Relaxed structures: Cd3Zn2STe4

Biaxial strain was applied to Cd3Zn2STe4 in the (010) plane. Positive strain is tensile. Indices refer to the conventional cell of the ordered crystal (Cm). The atoms and the rest of the lattice relaxed, so that the only stress is the imposed one.

Cd3Zn2STe4 (Cm), relaxed in HISS:
{"group": "Cm", "cell": {"a": 14.571, "b": 4.392, "c": 10.76, "beta": 119.35}, "sites": [["Cd", "2a", 0.112, 0.5, 0.4252], ["Cd", "2a", 0.2961, 0.5, 0.1828], ["Cd", "2a", 0.3888, 0, 0.6091], ["S", "2a", 0.1989, 0, 0.5599], ["Te", "2a", 0.0111, 0, 0.7631], ["Te", "2a", 0.0928, 0.5, 0.1498], ["Te", "2a", 0.2983, 0.5, 0.9238], ["Te", "2a", 0.3996, 0, 0.3553], ["Zn", "2a", 0.0015, 0, 0.0022], ["Zn", "2a", 0.2008, 0, 0.7788]]}

Cd3Zn2STe4 (Cm), -1.2% biaxial strain in the (010) plane, relaxed in HSE06:
{"group": "Cm", "cell": {"a": 14.48, "b": 4.465, "c": 10.691, "beta": 119.38}, "sites": [["Cd", "2a", 0.1102, 0.5, 0.3892], ["Cd", "2a", 0.2028, 0, 0.816], ["Cd", "2a", 0.3869, 0, 0.5734], ["S", "2a", 0.3019, 0.5, 0.4418], ["Te", "2a", 0.1011, 0.5, 0.6459], ["Te", "2a", 0.2028, 0, 0.078], ["Te", "2a", 0.408, 0, 0.8511], ["Te", "2a", 0.4896, 0.5, 0.2377], ["Zn", "2a", 0.2988, 0.5, 0.2206], ["Zn", "2a", 0.4978, 0.5, 0.9962]]}

Cd3Zn2STe4 (Cm), -1.2% biaxial strain in the (010) plane, relaxed in PBEsol:
{"group": "Cm", "cell": {"a": 14.302, "b": 4.415, "c": 10.565, "beta": 119.39}, "sites": [["Cd", "2a", 0.1103, 0.5, 0.3886], ["Cd", "2a", 0.2031, 0, 0.8172], ["Cd", "2a", 0.3865, 0, 0.5728], ["S", "2a", 0.3024, 0.5, 0.4418], ["Te", "2a", 0.1014, 0.5, 0.6459], ["Te", "2a", 0.2028, 0, 0.0793], ["Te", "2a", 0.4084, 0, 0.8512], ["Te", "2a", 0.4888, 0.5, 0.2368], ["Zn", "2a", 0.2988, 0.5, 0.2207], ["Zn", "2a", 0.4975, 0.5, 0.9957]]}

Cd3Zn2STe4 (Cm), -1.2% biaxial strain in the (010) plane, relaxed in r2SCAN:
{"group": "Cm", "cell": {"a": 14.439, "b": 4.453, "c": 10.664, "beta": 119.36}, "sites": [["Cd", "2a", 0.1101, 0.5, 0.3883], ["Cd", "2a", 0.2034, 0, 0.8175], ["Cd", "2a", 0.3868, 0, 0.5729], ["S", "2a", 0.3021, 0.5, 0.4411], ["Te", "2a", 0.1016, 0.5, 0.6459], ["Te", "2a", 0.2026, 0, 0.0794], ["Te", "2a", 0.4088, 0, 0.8516], ["Te", "2a", 0.4883, 0.5, 0.2365], ["Zn", "2a", 0.2986, 0.5, 0.2206], ["Zn", "2a", 0.4977, 0.5, 0.9962]]}

Cd3Zn2STe4 (Cm), -1.2% biaxial strain in the (010) plane, relaxed in HISS:
{"group": "Cm", "cell": {"a": 14.397, "b": 4.437, "c": 10.631, "beta": 119.35}, "sites": [["Cd", "2a", 0.1103, 0.5, 0.3895], ["Cd", "2a", 0.2029, 0, 0.8162], ["Cd", "2a", 0.3866, 0, 0.5731], ["S", "2a", 0.3019, 0.5, 0.4416], ["Te", "2a", 0.101, 0.5, 0.646], ["Te", "2a", 0.2027, 0, 0.0781], ["Te", "2a", 0.4081, 0, 0.8511], ["Te", "2a", 0.4896, 0.5, 0.2377], ["Zn", "2a", 0.299, 0.5, 0.2207], ["Zn", "2a", 0.4979, 0.5, 0.9962]]}

Cd3Zn2STe4 (Cm), -2.4% biaxial strain in the (010) plane, relaxed in HSE06:
{"group": "Cm", "cell": {"a": 14.304, "b": 4.513, "c": 10.561, "beta": 119.38}, "sites": [["Cd", "2a", 0.1092, 0.5, 0.3876], ["Cd", "2a", 0.2018, 0, 0.8148], ["Cd", "2a", 0.3854, 0, 0.5715], ["S", "2a", 0.3029, 0.5, 0.4435], ["Te", "2a", 0.1019, 0.5, 0.6473], ["Te", "2a", 0.204, 0, 0.08], ["Te", "2a", 0.409, 0, 0.8521], ["Te", "2a", 0.4903, 0.5, 0.2387], ["Zn", "2a", 0.2984, 0.5, 0.2201], ["Zn", "2a", 0.4972, 0.5, 0.9944]]}

Cd3Zn2STe4 (Cm), -2.4% biaxial strain in the (010) plane, relaxed in PBEsol:
{"group": "Cm", "cell": {"a": 14.128, "b": 4.465, "c": 10.437, "beta": 119.39}, "sites": [["Cd", "2a", 0.1092, 0.5, 0.3868], ["Cd", "2a", 0.202, 0, 0.816], ["Cd", "2a", 0.3849, 0, 0.5706], ["S", "2a", 0.3034, 0.5, 0.4438], ["Te", "2a", 0.1022, 0.5, 0.6474], ["Te", "2a", 0.2041, 0, 0.0816], ["Te", "2a", 0.4095, 0, 0.8523], ["Te", "2a", 0.4896, 0.5, 0.2377], ["Zn", "2a", 0.2983, 0.5, 0.2201], ["Zn", "2a", 0.4968, 0.5, 0.9937]]}

Cd3Zn2STe4 (Cm), -2.4% biaxial strain in the (010) plane, relaxed in r2SCAN:
{"group": "Cm", "cell": {"a": 14.263, "b": 4.503, "c": 10.535, "beta": 119.36}, "sites": [["Cd", "2a", 0.109, 0.5, 0.3866], ["Cd", "2a", 0.2023, 0, 0.8162], ["Cd", "2a", 0.3851, 0, 0.5708], ["S", "2a", 0.3031, 0.5, 0.443], ["Te", "2a", 0.1023, 0.5, 0.6473], ["Te", "2a", 0.2038, 0, 0.0815], ["Te", "2a", 0.4098, 0, 0.8527], ["Te", "2a", 0.4891, 0.5, 0.2374], ["Zn", "2a", 0.2982, 0.5, 0.2201], ["Zn", "2a", 0.4971, 0.5, 0.9944]]}

Cd3Zn2STe4 (Cm), -2.4% biaxial strain in the (010) plane, relaxed in HISS:
{"group": "Cm", "cell": {"a": 14.222, "b": 4.485, "c": 10.502, "beta": 119.35}, "sites": [["Cd", "2a", 0.1149, 0.5, 0.4288], ["Cd", "2a", 0.2981, 0.5, 0.1851], ["Cd", "2a", 0.3907, 0, 0.6121], ["S", "2a", 0.1971, 0, 0.5567], ["Te", "2a", 0.0097, 0, 0.7614], ["Te", "2a", 0.0909, 0.5, 0.1479], ["Te", "2a", 0.2961, 0.5, 0.9199], ["Te", "2a", 0.3982, 0, 0.3526], ["Zn", "2a", 0.0028, 0, 0.0056], ["Zn", "2a", 0.2014, 0, 0.7799]]}

Cd3Zn2STe4 (Cm), -3.6% biaxial strain in the (010) plane, relaxed in HSE06:
{"group": "Cm", "cell": {"a": 14.128, "b": 4.564, "c": 10.431, "beta": 119.38}, "sites": [["Cd", "2a", 0.108, 0.5, 0.3858], ["Cd", "2a", 0.2006, 0, 0.8134], ["Cd", "2a", 0.3837, 0, 0.5694], ["S", "2a", 0.3039, 0.5, 0.4455], ["Te", "2a", 0.1027, 0.5, 0.6488], ["Te", "2a", 0.2053, 0, 0.0822], ["Te", "2a", 0.4102, 0, 0.8534], ["Te", "2a", 0.4911, 0.5, 0.2397], ["Zn", "2a", 0.298, 0.5, 0.2195], ["Zn", "2a", 0.4965, 0.5, 0.9925]]}

Cd3Zn2STe4 (Cm), -3.6% biaxial strain in the (010) plane, relaxed in PBEsol:
{"group": "Cm", "cell": {"a": 13.954, "b": 4.518, "c": 10.309, "beta": 119.39}, "sites": [["Cd", "2a", 0.1079, 0.5, 0.3848], ["Cd", "2a", 0.2008, 0, 0.8145], ["Cd", "2a", 0.3831, 0, 0.5683], ["S", "2a", 0.3045, 0.5, 0.4459], ["Te", "2a", 0.1031, 0.5, 0.649], ["Te", "2a", 0.2056, 0, 0.084], ["Te", "2a", 0.4108, 0, 0.8536], ["Te", "2a", 0.4904, 0.5, 0.2387], ["Zn", "2a", 0.2977, 0.5, 0.2195], ["Zn", "2a", 0.4961, 0.5, 0.9916]]}

Cd3Zn2STe4 (Cm), -3.6% biaxial strain in the (010) plane, relaxed in r2SCAN:
{"group": "Cm", "cell": {"a": 14.088, "b": 4.556, "c": 10.405, "beta": 119.36}, "sites": [["Cd", "2a", 0.1167, 0.5, 0.4314], ["Cd", "2a", 0.2989, 0.5, 0.1854], ["Cd", "2a", 0.3923, 0, 0.6154], ["S", "2a", 0.1958, 0, 0.5549], ["Te", "2a", 0.01, 0, 0.7615], ["Te", "2a", 0.089, 0.5, 0.146], ["Te", "2a", 0.2947, 0.5, 0.9162], ["Te", "2a", 0.3969, 0, 0.3512], ["Zn", "2a", 0.0035, 0, 0.0075], ["Zn", "2a", 0.2023, 0, 0.7804]]}

Cd3Zn2STe4 (Cm), -3.6% biaxial strain in the (010) plane, relaxed in HISS:
{"group": "Cm", "cell": {"a": 14.047, "b": 4.535, "c": 10.373, "beta": 119.35}, "sites": [["Cd", "2a", 0.1081, 0.5, 0.3861], ["Cd", "2a", 0.2007, 0, 0.8135], ["Cd", "2a", 0.3834, 0, 0.569], ["S", "2a", 0.3039, 0.5, 0.4453], ["Te", "2a", 0.1026, 0.5, 0.6489], ["Te", "2a", 0.2053, 0, 0.0823], ["Te", "2a", 0.4102, 0, 0.8534], ["Te", "2a", 0.4912, 0.5, 0.2397], ["Zn", "2a", 0.2981, 0.5, 0.2195], ["Zn", "2a", 0.4965, 0.5, 0.9925]]}

Cd3Zn2STe4 (Cm), -3.6% biaxial strain in the (010) plane, other dimensions held, relaxed in HSE06:
{"group": "Cm", "cell": {"a": 14.128, "b": 4.421, "c": 10.431, "beta": 119.38}, "sites": [["Cd", "2a", 0.1099, 0.5, 0.3875], ["Cd", "2a", 0.2023, 0, 0.817], ["Cd", "2a", 0.3856, 0, 0.5711], ["S", "2a", 0.3035, 0.5, 0.4442], ["Te", "2a", 0.1022, 0.5, 0.6469], ["Te", "2a", 0.2034, 0, 0.0811], ["Te", "2a", 0.4087, 0, 0.851], ["Te", "2a", 0.4894, 0.5, 0.2376], ["Zn", "2a", 0.2986, 0.5, 0.2202], ["Zn", "2a", 0.4963, 0.5, 0.9934]]}

Cd3Zn2STe4 (Cm), -3.6% biaxial strain in the (010) plane, other dimensions held, relaxed in PBEsol:
{"group": "Cm", "cell": {"a": 13.954, "b": 4.368, "c": 10.309, "beta": 119.39}, "sites": [["Cd", "2a", 0.11, 0.5, 0.3865], ["Cd", "2a", 0.2025, 0, 0.8188], ["Cd", "2a", 0.3855, 0, 0.5704], ["S", "2a", 0.3041, 0.5, 0.4446], ["Te", "2a", 0.1027, 0.5, 0.6469], ["Te", "2a", 0.2033, 0, 0.0828], ["Te", "2a", 0.409, 0, 0.8507], ["Te", "2a", 0.4885, 0.5, 0.2365], ["Zn", "2a", 0.2985, 0.5, 0.2204], ["Zn", "2a", 0.4958, 0.5, 0.9926]]}

Cd3Zn2STe4 (Cm), -3.6% biaxial strain in the (010) plane, other dimensions held, relaxed in r2SCAN:
{"group": "Cm", "cell": {"a": 14.088, "b": 4.408, "c": 10.405, "beta": 119.36}, "sites": [["Cd", "2a", 0.1097, 0.5, 0.3864], ["Cd", "2a", 0.2028, 0, 0.8186], ["Cd", "2a", 0.3856, 0, 0.5706], ["S", "2a", 0.3038, 0.5, 0.4437], ["Te", "2a", 0.1027, 0.5, 0.6469], ["Te", "2a", 0.2032, 0, 0.0825], ["Te", "2a", 0.4094, 0, 0.8514], ["Te", "2a", 0.4882, 0.5, 0.2363], ["Zn", "2a", 0.2983, 0.5, 0.2202], ["Zn", "2a", 0.4962, 0.5, 0.9934]]}

Cd3Zn2STe4 (Cm), -3.6% biaxial strain in the (010) plane, other dimensions held, relaxed in HISS:
{"group": "Cm", "cell": {"a": 14.047, "b": 4.393, "c": 10.373, "beta": 119.35}, "sites": [["Cd", "2a", 0.1099, 0.5, 0.3878], ["Cd", "2a", 0.2024, 0, 0.8171], ["Cd", "2a", 0.3853, 0, 0.5708], ["S", "2a", 0.3035, 0.5, 0.4439], ["Te", "2a", 0.102, 0.5, 0.647], ["Te", "2a", 0.2034, 0, 0.0811], ["Te", "2a", 0.4088, 0, 0.851], ["Te", "2a", 0.4895, 0.5, 0.2375], ["Zn", "2a", 0.2988, 0.5, 0.2202], ["Zn", "2a", 0.4964, 0.5, 0.9935]]}
